Relaxed structures: AuCu2InSn4

In AuCu2InSn4, one Cu atom in 8 was replaced by Ni, Pd or Pt. All runs used one cell of 32 atoms, in which the atoms and the lattice relaxed.

AuCu2InSn4 (P-3m1), relaxed in HSE12:
{"group": "P-3m1", "cell": {"a": 4.367, "c": 10.731}, "sites": [["Au", "1a", 0, 0, 0], ["Cu", "2c", 0, 0, 0.2472], ["In", "1b", 0, 0, 0.5], ["Sn", "2d", "1/3", "2/3", 0.3386], ["Sn", "2d", "1/3", "2/3", 0.8664]]}

Ni substituting for Cu in AuCu2InSn4 (P-3m1), 1 in 8, relaxed in r2SCAN:
{"group": "P3m1", "cell": {"a": 8.682, "c": 10.718}, "sites": [["Au", "1a", 0, 0, 0.0003], ["Au", "3d", 0.5003, 0.0007, 0.999], ["Cu", "1a", 0, 0, 0.247], ["Cu", "3d", 0, 0.5, 0.7538], ["Cu", "3d", 0.5003, 0.0006, 0.2463], ["In", "1a", 0, 0, 0.5004], ["In", "3d", 0.0025, 0.5013, 0.5013], ["Ni", "1a", 0, 0, 0.7496], ["Sn", "1b", "1/3", "2/3", 0.337], ["Sn", "1b", "1/3", "2/3", 0.8647], ["Sn", "1c", "2/3", "1/3", 0.1342], ["Sn", "1c", "2/3", "1/3", 0.6632], ["Sn", "3d", 0.1641, 0.3281, 0.6648], ["Sn", "3d", 0.1667, 0.3334, 0.1353], ["Sn", "3d", 0.3261, 0.163, 0.8619], ["Sn", "3d", 0.3337, 0.1668, 0.3389]]}

Ni substituting for Cu in AuCu2InSn4 (P-3m1), 1 in 8, relaxed in PBEsol:
{"group": "P3m1", "cell": {"a": 8.647, "c": 10.608}, "sites": [["Au", "1a", 0, 0, 0.0007], ["Au", "3d", 0.5005, 0.001, 0.9988], ["Cu", "1a", 0, 0, 0.2474], ["Cu", "3d", 0, 0.5, 0.7534], ["Cu", "3d", 0.5003, 0.0006, 0.2464], ["In", "1a", 0, 0, 0.5004], ["In", "3d", 0.0031, 0.5015, 0.5011], ["Ni", "1a", 0, 0, 0.7501], ["Sn", "1b", "1/3", "2/3", 0.3372], ["Sn", "1b", "1/3", "2/3", 0.8666], ["Sn", "1c", "2/3", "1/3", 0.1325], ["Sn", "1c", "2/3", "1/3", 0.662], ["Sn", "3d", 0.1639, 0.3279, 0.6642], ["Sn", "3d", 0.1668, 0.3336, 0.1333], ["Sn", "3d", 0.3265, 0.1633, 0.864], ["Sn", "3d", 0.334, 0.167, 0.3398]]}

Ni substituting for Cu in AuCu2InSn4 (P-3m1), 1 in 8, relaxed in HSE12:
{"group": "P3m1", "cell": {"a": 8.698, "c": 10.709}, "sites": [["Au", "1a", 0, 0, 0.0006], ["Au", "3d", 0.5005, 0.001, 0.9987], ["Cu", "1a", 0, 0, 0.2477], ["Cu", "3d", 0.0003, 0.5001, 0.7532], ["Cu", "3d", 0.5004, 0.0008, 0.2466], ["In", "1a", 0, 0, 0.5004], ["In", "3d", 0.0047, 0.5024, 0.5014], ["Ni", "1a", 0, 0, 0.7487], ["Sn", "1b", "1/3", "2/3", 0.3376], ["Sn", "1b", "1/3", "2/3", 0.8671], ["Sn", "1c", "2/3", "1/3", 0.1326], ["Sn", "1c", "2/3", "1/3", 0.6618], ["Sn", "3d", 0.1631, 0.3262, 0.6647], ["Sn", "3d", 0.1667, 0.3334, 0.1336], ["Sn", "3d", 0.3239, 0.1619, 0.8625], ["Sn", "3d", 0.334, 0.167, 0.3405]]}

Ni substituting for Cu in AuCu2InSn4 (P-3m1), 1 in 8, relaxed in HSE06:
{"group": "P3m1", "cell": {"a": 8.713, "c": 10.727}, "sites": [["Au", "1a", 0, 0, 0.0004], ["Au", "3d", 0.5005, 0.001, 0.9987], ["Cu", "1a", 0, 0, 0.2473], ["Cu", "3d", 0.0002, 0.5001, 0.7534], ["Cu", "3d", 0.5004, 0.0008, 0.2464], ["In", "1a", 0, 0, 0.5004], ["In", "3d", 0.0043, 0.5021, 0.5014], ["Ni", "1a", 0, 0, 0.749], ["Sn", "1b", "1/3", "2/3", 0.3374], ["Sn", "1b", "1/3", "2/3", 0.8671], ["Sn", "1c", "2/3", "1/3", 0.1323], ["Sn", "1c", "2/3", "1/3", 0.6621], ["Sn", "3d", 0.1632, 0.3265, 0.6648], ["Sn", "3d", 0.1667, 0.3334, 0.1334], ["Sn", "3d", 0.3244, 0.1622, 0.863], ["Sn", "3d", 0.334, 0.167, 0.3402]]}

Pd substituting for Cu in AuCu2InSn4 (P-3m1), 1 in 8, relaxed in r2SCAN:
{"group": "P3m1", "cell": {"a": 8.711, "c": 10.773}, "sites": [["Au", "1a", 0, 0, 0.0054], ["Au", "3d", 0.5001, 0.0003, 0], ["Cu", "1a", 0, 0, 0.2468], ["Cu", "3d", 0.0001, 0.5001, 0.2464], ["Cu", "3d", 0.5004, 0.0008, 0.7549], ["In", "1a", 0, 0, 0.4953], ["In", "3d", 0.5018, 0.0035, 0.5001], ["Pd", "1a", 0, 0, 0.7469], ["Sn", "1b", "1/3", "2/3", 0.3377], ["Sn", "1b", "1/3", "2/3", 0.8651], ["Sn", "1c", "2/3", "1/3", 0.1351], ["Sn", "1c", "2/3", "1/3", 0.6653], ["Sn", "3d", 0.1675, 0.3351, 0.1354], ["Sn", "3d", 0.17, 0.3399, 0.6606], ["Sn", "3d", 0.3323, 0.1661, 0.8661], ["Sn", "3d", 0.3337, 0.1669, 0.3373]]}

Pd substituting for Cu in AuCu2InSn4 (P-3m1), 1 in 8, relaxed in PBEsol:
{"group": "P3m1", "cell": {"a": 8.672, "c": 10.662}, "sites": [["Au", "1a", 0, 0, 0.0062], ["Au", "3d", 0.5001, 0.0002, 0.9997], ["Cu", "1a", 0, 0, 0.2474], ["Cu", "3d", 0.0004, 0.5002, 0.2463], ["Cu", "3d", 0.5003, 0.0006, 0.7545], ["In", "1a", 0, 0, 0.4954], ["In", "3d", 0.5022, 0.0044, 0.5], ["Pd", "1a", 0, 0, 0.7477], ["Sn", "1b", "1/3", "2/3", 0.3396], ["Sn", "1b", "1/3", "2/3", 0.8672], ["Sn", "1c", "2/3", "1/3", 0.1328], ["Sn", "1c", "2/3", "1/3", 0.6653], ["Sn", "3d", 0.1677, 0.3355, 0.1337], ["Sn", "3d", 0.1698, 0.3395, 0.6596], ["Sn", "3d", 0.3316, 0.1658, 0.8681], ["Sn", "3d", 0.3339, 0.1669, 0.3376]]}

Pd substituting for Cu in AuCu2InSn4 (P-3m1), 1 in 8, relaxed in HSE12:
{"group": "P3m1", "cell": {"a": 8.732, "c": 10.753}, "sites": [["Au", "1a", 0, 0, 0.0056], ["Au", "3d", 0.0001, 0.5001, 0.9996], ["Cu", "1a", 0, 0, 0.2476], ["Cu", "3d", 0.0002, 0.5001, 0.2468], ["Cu", "3d", 0.5004, 0.0008, 0.754], ["In", "1a", 0, 0, 0.4954], ["In", "3d", 0.5018, 0.0035, 0.5004], ["Pd", "1a", 0, 0, 0.7468], ["Sn", "1b", "1/3", "2/3", 0.3396], ["Sn", "1b", "1/3", "2/3", 0.8664], ["Sn", "1c", "2/3", "1/3", 0.1331], ["Sn", "1c", "2/3", "1/3", 0.6648], ["Sn", "3d", 0.1676, 0.3352, 0.1339], ["Sn", "3d", 0.1691, 0.3383, 0.6598], ["Sn", "3d", 0.3306, 0.1653, 0.8672], ["Sn", "3d", 0.3339, 0.167, 0.3386]]}

Pd substituting for Cu in AuCu2InSn4 (P-3m1), 1 in 8, relaxed in HSE06:
{"group": "P3m1", "cell": {"a": 8.747, "c": 10.768}, "sites": [["Au", "1a", 0, 0, 0.0057], ["Au", "3d", 0, 0.5, 0.9996], ["Cu", "1a", 0, 0, 0.2477], ["Cu", "3d", 0.0003, 0.5001, 0.2465], ["Cu", "3d", 0.5004, 0.0007, 0.7542], ["In", "1a", 0, 0, 0.4956], ["In", "3d", 0.5016, 0.0032, 0.5003], ["Pd", "1a", 0, 0, 0.7471], ["Sn", "1b", "1/3", "2/3", 0.3393], ["Sn", "1b", "1/3", "2/3", 0.8668], ["Sn", "1c", "2/3", "1/3", 0.1328], ["Sn", "1c", "2/3", "1/3", 0.6649], ["Sn", "3d", 0.1675, 0.335, 0.1337], ["Sn", "3d", 0.1691, 0.3383, 0.6601], ["Sn", "3d", 0.3308, 0.1654, 0.8675], ["Sn", "3d", 0.334, 0.167, 0.3383]]}

Pt substituting for Cu in AuCu2InSn4 (P-3m1), 1 in 8, relaxed in r2SCAN:
{"group": "P3m1", "cell": {"a": 8.713, "c": 10.775}, "sites": [["Au", "1a", 0, 0, 0.0064], ["Au", "3d", 0.0005, 0.5002, 0], ["Cu", "1a", 0, 0, 0.2464], ["Cu", "3d", 0.0003, 0.5001, 0.2464], ["Cu", "3d", 0.5005, 0.001, 0.7551], ["In", "1a", 0, 0, 0.4936], ["In", "3d", 0.5019, 0.0038, 0.5003], ["Pt", "1a", 0, 0, 0.746], ["Sn", "1b", "1/3", "2/3", 0.3382], ["Sn", "1b", "1/3", "2/3", 0.8656], ["Sn", "1c", "2/3", "1/3", 0.1352], ["Sn", "1c", "2/3", "1/3", 0.6649], ["Sn", "3d", 0.1676, 0.3353, 0.1359], ["Sn", "3d", 0.1704, 0.3409, 0.661], ["Sn", "3d", 0.3324, 0.1662, 0.8655], ["Sn", "3d", 0.3342, 0.1671, 0.3372]]}

Pt substituting for Cu in AuCu2InSn4 (P-3m1), 1 in 8, relaxed in PBEsol:
{"group": "P3m1", "cell": {"a": 8.676, "c": 10.667}, "sites": [["Au", "1a", 0, 0, 0.0071], ["Au", "3d", 0.0004, 0.5002, 0.9997], ["Cu", "1a", 0, 0, 0.247], ["Cu", "3d", 0.0006, 0.5003, 0.2463], ["Cu", "3d", 0.5004, 0.0008, 0.7546], ["In", "1a", 0, 0, 0.4937], ["In", "3d", 0.5028, 0.0055, 0.5001], ["Pt", "1a", 0, 0, 0.7469], ["Sn", "1b", "1/3", "2/3", 0.3403], ["Sn", "1b", "1/3", "2/3", 0.8676], ["Sn", "1c", "2/3", "1/3", 0.1329], ["Sn", "1c", "2/3", "1/3", 0.6652], ["Sn", "3d", 0.168, 0.3359, 0.134], ["Sn", "3d", 0.1704, 0.3408, 0.6596], ["Sn", "3d", 0.3321, 0.166, 0.8679], ["Sn", "3d", 0.3343, 0.1671, 0.3375]]}

Pt substituting for Cu in AuCu2InSn4 (P-3m1), 1 in 8, relaxed in HSE12:
{"group": "P3m1", "cell": {"a": 8.732, "c": 10.756}, "sites": [["Au", "1a", 0, 0, 0.0064], ["Au", "3d", 0.0007, 0.5003, 0.9995], ["Cu", "1a", 0, 0, 0.2472], ["Cu", "3d", 0.0002, 0.5001, 0.2468], ["Cu", "3d", 0.5006, 0.0011, 0.7542], ["In", "1a", 0, 0, 0.4937], ["In", "3d", 0.5018, 0.0035, 0.5007], ["Pt", "1a", 0, 0, 0.7458], ["Sn", "1b", "1/3", "2/3", 0.3399], ["Sn", "1b", "1/3", "2/3", 0.8668], ["Sn", "1c", "2/3", "1/3", 0.1334], ["Sn", "1c", "2/3", "1/3", 0.6641], ["Sn", "3d", 0.1677, 0.3354, 0.1344], ["Sn", "3d", 0.1695, 0.3391, 0.6604], ["Sn", "3d", 0.3304, 0.1652, 0.8662], ["Sn", "3d", 0.3343, 0.1671, 0.3388]]}

Pt substituting for Cu in AuCu2InSn4 (P-3m1), 1 in 8, relaxed in HSE06:
{"group": "P3m1", "cell": {"a": 8.746, "c": 10.774}, "sites": [["Au", "1a", 0, 0, 0.0065], ["Au", "3d", 0.0006, 0.5003, 0.9994], ["Cu", "1a", 0, 0, 0.2473], ["Cu", "3d", 0.0003, 0.5001, 0.2465], ["Cu", "3d", 0.5005, 0.001, 0.7544], ["In", "1a", 0, 0, 0.4939], ["In", "3d", 0.5019, 0.0037, 0.5005], ["Pt", "1a", 0, 0, 0.7461], ["Sn", "1b", "1/3", "2/3", 0.3397], ["Sn", "1b", "1/3", "2/3", 0.8671], ["Sn", "1c", "2/3", "1/3", 0.133], ["Sn", "1c", "2/3", "1/3", 0.6645], ["Sn", "3d", 0.1677, 0.3354, 0.1341], ["Sn", "3d", 0.1696, 0.3391, 0.6606], ["Sn", "3d", 0.3306, 0.1653, 0.8667], ["Sn", "3d", 0.3344, 0.1672, 0.3384]]}
